Relaxed structures: In2Al3P2As3

One point defect at a time was put into In2Al3P2As3: As-on-Al antisite (site 2 of 2); P interstitial. The perfect cell has 30 atoms. Its lattice was held, and the atoms relaxed.

In2Al3P2As3 (C2), relaxed in PBEsol:
{"group": "C2", "cell": {"a": 12.8, "b": 5.748, "c": 9.074, "beta": 134.85}, "sites": [["Al", "2a", 0, 0.3864, 0], ["Al", "4c", 0.111, 0.9008, 0.8155], ["As", "2b", 0, 0.1172, 0.5], ["As", "4c", 0.0832, 0.6498, 0.278], ["In", "4c", 0.2019, 0.4076, 0.6092], ["P", "4c", 0.1934, 0.165, 0.0824]]}

In2Al3P2As3 (C2), relaxed in r2SCAN:
{"group": "C2", "cell": {"a": 12.822, "b": 5.762, "c": 9.093, "beta": 134.8}, "sites": [["Al", "2b", 0, 0.3875, 0.5], ["Al", "4c", 0.1108, 0.9007, 0.315], ["As", "2a", 0, 0.1165, 0], ["As", "4c", 0.0828, 0.6497, 0.7777], ["In", "4c", 0.2019, 0.4073, 0.1091], ["P", "4c", 0.1931, 0.1653, 0.5818]]}

In2Al3P2As3 (C2), relaxed in r2SCAN+D4:
{"group": "C2", "cell": {"a": 12.78, "b": 5.743, "c": 9.063, "beta": 134.8}, "sites": [["Al", "2a", 0, 0.3874, 0], ["Al", "4c", 0.1107, 0.9007, 0.815], ["As", "2b", 0, 0.1163, 0.5], ["As", "4c", 0.0828, 0.6497, 0.2777], ["In", "4c", 0.2019, 0.4074, 0.6091], ["P", "4c", 0.1931, 0.1654, 0.0818]]}

A neutral As-on-Al antisite (site 2 of 2) in In2Al3P2As3 (C2), 30-atom cell, relaxed in HSE06:
30
Lattice="-6.4494 0 6.4099 6.4533 0 6.4138 0.002 8.6411 6.4119" pbc="T T T"
Al -1.219 0.564 2.513
Al 1.183 3.457 3.765
P -0.583 1.981 4.253
In 3.923 0.543 5.066
In -2.518 3.418 5.069
As 1.783 4.868 5.692
As 0.002 0.697 6.412
Al 0.002 6.387 6.412
As 4.631 2.024 7.077
As -1.779 4.868 7.132
In -3.919 0.543 7.758
In 2.522 3.418 7.755
P 0.531 7.688 8.34
P 0.587 1.981 8.571
Al -1.179 3.457 9.059
As -3.223 2.221 9.617
As 3.229 5.12 9.619
As -3.223 7.959 9.617
Al 1.167 6.325 10.184
Al 1.223 0.564 10.31
P -0.534 4.823 10.891
In -2.533 6.277 11.496
As 1.821 7.725 12.083
As 1.826 2.024 12.161
Al 0.004 3.524 12.824
As -1.813 7.725 13.564
In 2.541 6.277 14.152
P 0.542 4.823 14.756
Al -1.159 6.325 15.463
P -0.523 7.688 17.307

A neutral As-on-Al antisite (site 2 of 2) in In2Al3P2As3 (C2), 30-atom cell, relaxed in PBEsol:
30
Lattice="-6.433 0 6.3996 6.4338 0 6.4004 0.0004 8.6221 6.4" pbc="T T T"
Al -1.212 0.56 2.521
Al 1.181 3.453 3.763
P -0.578 1.977 4.269
In 3.916 0.541 5.055
In -2.517 3.411 5.065
As 1.777 4.862 5.683
As 0 0.696 6.4
Al 0 6.38 6.4
As 4.622 2.017 7.07
As -1.776 4.862 7.117
In -3.915 0.541 7.745
In 2.518 3.411 7.735
P 0.527 7.672 8.328
P 0.579 1.977 8.531
Al -1.18 3.453 9.037
As -3.216 2.217 9.6
As 3.217 5.105 9.6
As -3.216 7.942 9.6
Al 1.162 6.309 10.165
Al 1.213 0.56 10.279
P -0.536 4.811 10.87
In -2.528 6.264 11.476
As 1.813 2.017 12.131
As 1.825 7.704 12.056
Al 0.001 3.52 12.8
As -1.823 7.704 13.544
In 2.53 6.264 14.124
P 0.538 4.811 14.73
Al -1.16 6.309 15.435
P -0.525 7.672 17.272

A neutral As-on-Al antisite (site 2 of 2) in In2Al3P2As3 (C2), 30-atom cell, relaxed in r2SCAN:
30
Lattice="-6.4502 0 6.4088 6.4547 0 6.4133 0.0023 8.6426 6.4111" pbc="T T T"
Al -1.22 0.563 2.519
Al 1.188 3.461 3.766
P -0.58 1.988 4.254
In 3.929 0.544 5.064
In -2.522 3.418 5.073
As 1.781 4.871 5.689
As 0.002 0.693 6.411
Al 0.002 6.387 6.411
As 4.638 2.022 7.08
As -1.776 4.871 7.133
In 2.527 3.418 7.749
In -3.925 0.544 7.758
P 0.526 7.686 8.342
P 0.584 1.988 8.568
Al -1.184 3.461 9.056
As -3.223 2.225 9.615
As 3.23 5.12 9.618
As -3.223 7.965 9.615
Al 1.171 6.324 10.183
Al 1.224 0.563 10.304
P -0.532 4.824 10.89
In -2.535 6.28 11.496
As 1.832 7.721 12.074
As 1.821 2.022 12.156
Al 0.005 3.524 12.822
As -1.823 7.721 13.57
In 2.544 6.28 14.148
P 0.541 4.824 14.755
Al -1.162 6.324 15.462
P -0.517 7.686 17.302

A neutral As-on-Al antisite (site 2 of 2) in In2Al3P2As3 (C2), 30-atom cell, relaxed in r2SCAN+D4:
30
Lattice="-6.4294 0 6.388 6.4336 0 6.3922 0.0021 8.6147 6.3901" pbc="T T T"
Al -1.216 0.56 2.508
Al 1.184 3.45 3.754
P -0.578 1.98 4.237
In 3.915 0.541 5.046
In -2.514 3.406 5.055
As 1.775 4.854 5.671
As 0.002 0.696 6.39
Al 0.002 6.366 6.39
As 4.622 2.016 7.055
As -1.771 4.854 7.109
In -3.911 0.541 7.734
In 2.518 3.406 7.725
P 0.525 7.661 8.314
P 0.582 1.98 8.543
Al -1.18 3.45 9.026
As -3.213 2.22 9.584
As 3.219 5.106 9.586
As -3.213 7.939 9.584
Al 1.166 6.304 10.15
Al 1.22 0.56 10.272
P -0.53 4.808 10.854
In -2.526 6.259 11.459
As 1.822 7.698 12.036
As 1.815 2.016 12.118
Al 0.004 3.513 12.78
As -1.814 7.698 13.525
In 2.535 6.259 14.102
P 0.539 4.808 14.706
Al -1.158 6.304 15.411
P -0.516 7.661 17.247

A neutral P interstitial in In2Al3P2As3 (C2), 30-atom cell, spin-polarized, relaxed in HSE06:
31
Lattice="-6.4494 0 6.4099 6.4533 0 6.4138 0.002 8.6411 6.4119" pbc="T T T"
Al -1.514 0.872 2.755
P -0.493 2.005 4.533
In 3.958 0.488 5.076
In -2.43 3.493 5.197
As 1.932 4.763 5.538
Al 0.156 6.256 6.203
Al 0.121 0.611 6.361
As 4.647 2.028 7.084
As -1.698 4.983 7.209
In -3.644 0.598 7.52
In 2.539 3.443 7.706
P 1.387 7.223 7.945
P 0.575 1.914 8.316
Al -1.131 3.414 9.009
P -0.359 7.559 9.092
As -3.149 2.126 9.548
As 3.335 5.013 9.645
As -3.364 7.994 9.698
Al -5.181 3.364 10.107
Al 1.114 0.602 10.228
Al 1.252 6.185 10.223
P -0.458 4.665 10.901
In -2.403 6.242 11.425
As 1.87 7.725 12.046
As 1.855 2.069 12.053
Al 0.051 3.48 12.866
As -1.604 7.703 13.441
In 2.574 6.347 14.146
P 0.61 4.8 14.754
Al -1.134 6.302 15.391
P -0.531 7.666 17.25

A neutral P interstitial in In2Al3P2As3 (C2), 30-atom cell, spin-polarized, relaxed in PBEsol (doubtful):
31
Lattice="-6.433 0 6.3996 6.4338 0 6.4004 0.0004 8.6221 6.4" pbc="T T T"
Al -1.397 0.703 2.743
P -0.49 1.953 4.491
In 3.978 0.502 5.081
In -2.456 3.454 5.079
As 1.855 4.735 5.566
Al 0.152 6.304 6.323
Al 0.137 0.646 6.372
As 4.654 1.987 7.128
As -1.722 4.912 7.118
In -3.536 0.734 7.516
In 2.537 3.403 7.696
P 1.645 7.245 7.918
P 0.562 1.919 8.338
P -0.379 7.301 8.712
Al -1.125 3.454 9.001
As -3.121 2.186 9.591
As 3.211 5.091 9.58
As -3.333 7.937 9.678
Al -5.195 3.36 10.093
Al 1.12 0.566 10.212
Al 1.132 6.262 10.255
P -0.516 4.697 10.922
In -2.486 6.223 11.47
As 1.819 2.076 12.005
As 1.876 7.748 12.044
Al 0.016 3.483 12.86
As -1.575 7.709 13.421
In 2.56 6.299 14.115
P 0.572 4.802 14.74
Al -1.16 6.317 15.39
P -0.518 7.635 17.269

A neutral P interstitial in In2Al3P2As3 (C2), 30-atom cell, spin-polarized, relaxed in r2SCAN:
31
Lattice="-6.4502 0 6.4088 6.4547 0 6.4133 0.0023 8.6426 6.4111" pbc="T T T"
Al -1.529 0.881 2.751
P -0.501 2.007 4.534
In 3.96 0.488 5.075
In -2.442 3.496 5.201
As 1.927 4.763 5.53
Al 0.15 6.256 6.191
Al 0.124 0.608 6.357
As 4.651 2.032 7.08
As -1.695 4.981 7.207
In -3.643 0.585 7.518
In 2.537 3.444 7.701
P 1.372 7.215 7.934
P 0.572 1.91 8.312
Al -1.135 3.41 9.002
P -0.308 7.618 9.151
As -3.154 2.124 9.542
As 3.334 5.014 9.642
As -3.364 7.998 9.701
Al -5.185 3.359 10.104
Al 1.115 0.602 10.226
Al 1.259 6.195 10.23
P -0.453 4.663 10.89
In -2.402 6.239 11.422
As 1.849 2.062 12.055
As 1.881 7.724 12.058
Al 0.052 3.481 12.86
As -1.597 7.698 13.436
In 2.583 6.344 14.154
P 0.61 4.797 14.75
Al -1.137 6.297 15.384
P -0.531 7.664 17.237

A neutral P interstitial in In2Al3P2As3 (C2), 30-atom cell, spin-polarized, relaxed in r2SCAN+D4:
31
Lattice="-6.4294 0 6.388 6.4336 0 6.3922 0.0021 8.6147 6.3901" pbc="T T T"
Al -1.528 0.882 2.741
P -0.496 1.998 4.52
In 3.943 0.487 5.057
In -2.427 3.484 5.19
As 1.921 4.747 5.512
Al 0.15 6.238 6.172
Al 0.125 0.605 6.336
As 4.634 2.026 7.055
As -1.688 4.971 7.191
In -3.629 0.585 7.49
In 2.529 3.436 7.678
P 1.375 7.191 7.91
P 0.571 1.905 8.284
Al -1.13 3.398 8.974
P -0.323 7.583 9.107
As -3.143 2.117 9.51
As 3.327 4.996 9.616
As -3.358 7.974 9.671
Al -5.168 3.347 10.07
Al 1.107 0.603 10.195
Al 1.254 6.171 10.189
P -0.449 4.644 10.857
In -2.392 6.216 11.381
As 1.845 2.06 12.015
As 1.87 7.696 12.012
Al 0.052 3.47 12.822
As -1.591 7.671 13.392
In 2.571 6.326 14.106
P 0.608 4.783 14.704
Al -1.133 6.278 15.335
P -0.532 7.642 17.184
